Relaxed structures: ScCuOS

Films of ScCuOS with (101) faces were cut to different thicknesses. Each has the bulk's composition, and bare surfaces. Indices refer to the conventional cell of the ordered crystal (P4/nmm). The in-plane lattice was held at the bulk's, and all atoms relaxed.

ScCuOS (P4/nmm), relaxed in PBEsol (our DFT code):
{"group": "P4/nmm", "origin": 2, "cell": {"a": 3.602, "c": 8.128}, "sites": [["Cu", "2a", 0.25, 0.75, 0], ["O", "2b", 0.25, 0.75, 0.5], ["S", "2c", 0.25, 0.25, 0.1885], ["Sc", "2c", 0.25, 0.25, 0.6259]]}

ScCuOS (P4/nmm), relaxed in r2SCAN (our DFT code):
{"group": "P4/nmm", "origin": 2, "cell": {"a": 3.625, "c": 8.269}, "sites": [["Cu", "2a", 0.25, 0.75, 0], ["O", "2b", 0.25, 0.75, 0.5], ["S", "2c", 0.25, 0.25, 0.1877], ["Sc", "2c", 0.25, 0.25, 0.6236]]}

ScCuOS (P4/nmm), relaxed in LDA (CP2K):
{"group": "P4/nmm", "origin": 2, "cell": {"a": 3.564, "c": 8.07}, "sites": [["Cu", "2a", 0.25, 0.75, 0], ["O", "2b", 0.25, 0.75, 0.5], ["S", "2c", 0.25, 0.25, 0.1904], ["Sc", "2c", 0.25, 0.25, 0.6268]]}

The (101) surface of ScCuOS (P4/nmm), 6.6 Å film, relaxed in PBEsol (our DFT code):
16
Lattice="8.8903 0 0 0 3.6019 0 0 0 19.181" pbc="T T F"
S 5.764 0 6.625
O 2.762 0 6.701
Sc 3.757 1.801 6.88
Cu 6.85 1.801 7.408
S 8.845 1.801 8.267
Sc 1.791 0 8.474
O 2.978 1.801 8.674
Cu 5.688 0 8.813
Cu 8.444 1.801 10.368
O 2.264 0 10.507
Sc 3.451 1.801 10.707
S 5.288 0 10.914
Cu 7.283 0 11.773
Sc 1.485 0 12.301
O 2.48 1.801 12.48
S 8.368 1.801 12.556

The (101) surface of ScCuOS (P4/nmm), 6.6 Å film, relaxed in r2SCAN (our DFT code):
16
Lattice="9.0283 0 0 0 3.6246 0 0 0 19.181" pbc="T T F"
O 2.833 0 6.69
S 5.857 0 6.656
Sc 3.83 1.812 6.872
Cu 6.994 1.812 7.422
S 9.023 1.812 8.238
Sc 1.839 0 8.458
O 3.044 1.812 8.671
Cu 5.809 0 8.847
Cu 8.543 1.812 10.334
O 2.279 0 10.51
Sc 3.485 1.812 10.723
S 5.329 0 10.943
Cu 7.358 0 11.759
Sc 1.494 0 12.309
O 2.491 1.812 12.491
S 8.495 1.812 12.525

The (101) surface of ScCuOS (P4/nmm), 6.6 Å film, relaxed in LDA (CP2K):
16
Lattice="8.8216 0 0 0 3.5636 0 0 0 19.181" pbc="T T F"
S 5.705 0 6.631
O 2.732 0 6.726
Sc 3.721 1.782 6.896
Cu 6.785 1.782 7.431
S 8.777 1.782 8.268
Sc 1.771 0 8.489
O 2.95 1.782 8.681
Cu 5.624 0 8.815
Cu 8.399 1.782 10.366
O 2.251 0 10.5
Sc 3.43 1.782 10.692
S 5.246 0 10.913
Cu 7.238 0 11.75
Sc 1.481 0 12.285
O 2.469 1.782 12.455
S 8.318 1.782 12.55

The (101) surface of ScCuOS (P4/nmm), 9.9 Å film, relaxed in PBEsol (our DFT code):
24
Lattice="8.8903 0 0 0 3.6019 0 0 0 22.474" pbc="T T F"
S 4.77 0 6.32
O 1.778 0 6.459
Sc 2.829 1.801 6.536
Cu 5.794 1.801 7.089
S 7.841 1.801 8.064
Sc 0.969 0 8.288
O 2.103 1.801 8.377
Cu 6.471 0 8.768
S 4.731 0 10.137
Cu 7.614 1.801 10.223
O 1.649 0 10.264
Sc 2.849 1.801 10.305
Sc 0.934 0 12.169
O 2.134 1.801 12.21
Cu 5.059 0 12.251
S 7.942 1.801 12.337
Cu 6.202 1.801 13.706
O 1.68 0 14.097
Sc 2.814 1.801 14.186
S 4.832 0 14.41
Cu 6.879 0 15.385
Sc 0.954 0 15.938
O 2.005 1.801 16.015
S 7.903 1.801 16.154

The (101) surface of ScCuOS (P4/nmm), 9.9 Å film, relaxed in r2SCAN (our DFT code):
24
Lattice="9.0283 0 0 0 3.6246 0 0 0 22.474" pbc="T T F"
S 4.838 0 6.311
O 1.824 0 6.431
Sc 2.887 1.812 6.51
Cu 5.918 1.812 7.051
S 7.974 1.812 8.052
Sc 0.995 0 8.253
O 2.137 1.812 8.354
Cu 6.532 0 8.774
S 4.772 0 10.146
Cu 7.739 1.812 10.21
O 1.657 0 10.255
Sc 2.875 1.812 10.294
Sc 0.966 0 12.18
O 2.185 1.812 12.219
Cu 5.131 0 12.264
S 8.097 1.812 12.328
Cu 6.338 1.812 13.7
O 1.704 0 14.12
Sc 2.847 1.812 14.221
S 4.896 0 14.422
Cu 6.952 0 15.423
Sc 0.955 0 15.964
O 2.017 1.812 16.043
S 8.031 1.812 16.163

The (101) surface of ScCuOS (P4/nmm), 9.9 Å film, relaxed in LDA (CP2K):
24
Lattice="8.8216 0 0 0 3.5636 0 0 0 22.474" pbc="T T F"
S 4.728 0 6.362
O 1.767 0 6.499
Sc 2.809 1.782 6.571
Cu 5.755 1.782 7.138
S 7.807 1.782 8.073
Sc 0.966 0 8.317
O 2.092 1.782 8.402
Cu 6.442 0 8.796
S 4.694 0 10.138
Cu 7.572 1.782 10.226
O 1.644 0 10.273
Sc 2.832 1.782 10.313
Sc 0.921 0 12.161
Cu 5.003 0 12.248
O 2.109 1.782 12.201
S 7.881 1.782 12.337
Cu 6.133 1.782 13.678
O 1.661 0 14.072
Sc 2.788 1.782 14.157
S 4.768 0 14.401
Cu 6.82 0 15.337
Sc 0.944 0 15.903
O 1.987 1.782 15.975
S 7.847 1.782 16.112

The (101) surface of ScCuOS (P4/nmm), 13.2 Å film, relaxed in PBEsol (our DFT code):
32
Lattice="8.8903 0 0 0 3.6019 0 0 0 25.7671" pbc="T T F"
S 4.072 0 6.099
O 1.074 0 6.211
Sc 2.133 1.801 6.285
Cu 5.086 1.801 6.899
S 7.128 1.801 7.888
Sc 0.265 0 8.037
O 1.412 1.801 8.128
Cu 5.694 0 8.606
O 0.956 0 10.009
Sc 2.171 1.801 10.045
Cu 6.824 1.801 10.049
S 4.043 0 10.08
Cu 5.684 0 11.601
Sc 0.219 0 11.903
O 1.387 1.801 11.936
S 7.132 1.801 12.193
S 4.082 0 13.574
O 0.936 0 13.831
Sc 2.104 1.801 13.864
Cu 5.529 1.801 14.166
Sc 0.153 0 15.722
Cu 4.389 0 15.718
S 7.171 1.801 15.687
O 1.367 1.801 15.758
Cu 5.519 1.801 17.161
O 0.912 0 17.639
Sc 2.058 1.801 17.73
S 4.086 0 17.88
Cu 6.128 0 18.869
Sc 0.191 0 19.482
O 1.25 1.801 19.556
S 7.142 1.801 19.668

The (101) surface of ScCuOS (P4/nmm), 13.2 Å film, relaxed in LDA (CP2K):
32
Lattice="8.8216 0 0 0 3.5636 0 0 0 25.7671" pbc="T T F"
S 4.024 0 6.154
O 1.054 0 6.268
Sc 2.105 1.782 6.336
Cu 5.039 1.782 6.962
S 7.081 1.782 7.925
Sc 0.254 0 8.084
O 1.393 1.782 8.168
Cu 5.651 0 8.647
O 0.948 0 10.033
S 4.005 0 10.113
Sc 2.151 1.782 10.067
Cu 6.768 1.782 10.082
Cu 5.639 0 11.633
Sc 0.213 0 11.914
O 1.373 1.782 11.944
S 7.087 1.782 12.22
S 4.04 0 13.547
O 0.932 0 13.823
Sc 2.092 1.782 13.853
Cu 5.488 1.782 14.134
Sc 0.154 0 15.7
Cu 4.359 0 15.685
O 1.357 1.782 15.734
S 7.121 1.782 15.654
Cu 5.476 1.782 17.12
O 0.912 0 17.599
Sc 2.052 1.782 17.683
S 4.045 0 17.842
Cu 6.088 0 18.805
Sc 0.2 0 19.432
O 1.251 1.782 19.499
S 7.103 1.782 19.614

The (101) surface of ScCuOS (P4/nmm), 16.5 Å film, relaxed in PBEsol (our DFT code):
40
Lattice="8.8903 0 0 0 3.6019 0 0 0 29.0602" pbc="T T F"
S 3.322 0 5.845
O 0.323 0 5.958
Sc 1.384 1.801 6.026
Cu 4.344 1.801 6.636
S 6.379 1.801 7.655
Sc 8.417 0 7.789
O 0.675 1.801 7.871
Cu 4.947 0 8.334
O 0.249 0 9.75
Sc 1.467 1.801 9.776
Cu 6.011 1.801 9.816
S 3.341 0 9.854
Cu 4.839 0 11.526
Sc 8.429 0 11.651
O 0.715 1.801 11.679
S 6.476 1.801 11.919
O 0.238 0 13.578
S 3.396 0 13.564
Sc 1.434 1.801 13.599
Cu 4.889 1.801 13.586
Cu 4.865 0 15.474
Sc 8.32 0 15.461
O 0.626 1.801 15.482
S 6.358 1.801 15.497
S 3.278 0 17.141
O 0.149 0 17.381
Sc 1.325 1.801 17.409
Cu 4.916 1.801 17.534
Cu 3.744 0 19.245
S 6.413 1.801 19.206
Sc 8.287 0 19.284
O 0.615 1.801 19.31
Cu 4.808 1.801 20.726
O 0.189 0 21.189
Sc 1.338 1.801 21.271
S 3.375 0 21.405
Cu 5.411 0 22.425
Sc 8.371 0 23.034
O 0.541 1.801 23.102
S 6.432 1.801 23.215

The (101) surface of ScCuOS (P4/nmm), 16.5 Å film, relaxed in r2SCAN (our DFT code):
40
Lattice="9.0283 0 0 0 3.6246 0 0 0 29.0602" pbc="T T F"
S 3.376 0 5.802
O 0.355 0 5.907
Sc 1.425 1.812 5.98
Cu 4.457 1.812 6.557
S 6.497 1.812 7.601
Sc 8.558 0 7.731
O 0.688 1.812 7.827
Cu 4.977 0 8.298
O 0.209 0 9.722
Sc 1.455 1.812 9.749
S 3.333 0 9.796
Cu 6.11 1.812 9.757
Cu 4.827 0 11.487
Sc 8.55 0 11.642
O 0.71 1.812 11.666
S 6.568 1.812 11.866
O 0.234 0 13.575
S 3.433 0 13.562
Sc 1.445 1.812 13.59
Cu 4.987 1.812 13.575
Cu 4.919 0 15.485
Sc 8.461 0 15.47
O 0.643 1.812 15.485
S 6.472 1.812 15.499
S 3.338 0 17.194
O 0.168 0 17.395
Sc 1.355 1.812 17.418
Cu 5.079 1.812 17.573
Cu 3.795 0 19.303
Sc 8.451 0 19.311
O 0.668 1.812 19.338
S 6.573 1.812 19.265
Cu 4.928 1.812 20.762
O 0.19 0 21.233
Sc 1.348 1.812 21.329
S 3.409 0 21.459
Cu 5.448 0 22.503
Sc 8.481 0 23.08
O 0.522 1.812 23.153
S 6.529 1.812 23.258

The (101) surface of ScCuOS (P4/nmm), 16.5 Å film, relaxed in LDA (CP2K):
40
Lattice="8.8216 0 0 0 3.5636 0 0 0 29.0602" pbc="T T F"
S 3.288 0 5.924
O 0.318 0 6.028
Sc 1.37 1.782 6.09
Cu 4.311 1.782 6.72
S 6.351 1.782 7.709
Sc 8.352 0 7.85
O 0.671 1.782 7.925
Cu 4.919 0 8.396
O 0.257 0 9.788
Sc 1.462 1.782 9.813
S 3.318 0 9.907
Cu 5.968 1.782 9.864
Cu 4.818 0 11.563
Sc 8.367 0 11.674
O 0.713 1.782 11.701
S 6.445 1.782 11.96
O 0.239 0 13.585
S 3.363 0 13.567
Sc 1.425 1.782 13.607
Cu 4.851 1.782 13.597
Cu 4.828 0 15.463
Sc 8.254 0 15.454
O 0.618 1.782 15.475
S 6.316 1.782 15.493
S 3.234 0 17.101
O 0.144 0 17.36
Sc 1.311 1.782 17.386
Cu 4.861 1.782 17.497
Cu 3.711 0 19.196
Sc 8.216 0 19.247
S 6.361 1.782 19.153
O 0.6 1.782 19.272
Cu 4.76 1.782 20.664
O 0.186 0 21.135
Sc 1.327 1.782 21.21
S 3.328 0 21.351
Cu 5.368 0 22.34
Sc 8.309 0 22.97
O 0.539 1.782 23.032
S 6.391 1.782 23.136
